Relaxed structures: KLaTe2

In KLaTe2, a fraction x of the La atoms was replaced by Y. Every composition used one cell of 12 atoms with 3 of these sites, and the atoms and the lattice relaxed.

K3La2YTe6 (C2/m), relaxed in LDA (Quantum ESPRESSO):
{"group": "C2/m", "cell": {"a": 7.818, "b": 13.545, "c": 8.327, "beta": 108.28}, "sites": [["K", "2d", 0, 0.5, 0.5], ["K", "4h", 0, 0.1701, 0.5], ["La", "4g", 0, 0.3338, 0], ["Te", "4i", 0.2482, 0, 0.7795], ["Te", "8j", 0.2341, 0.1612, 0.2192], ["Y", "2a", 0, 0, 0]]}

KYTe2 (R-3m), relaxed in LDA (GPAW):
{"group": "R-3m", "cell": {"a": 4.357, "c": 23.781}, "sites": [["K", "3b", 0, 0, 0.5], ["Te", "6c", 0, 0, 0.2621], ["Y", "3a", 0, 0, 0]]}
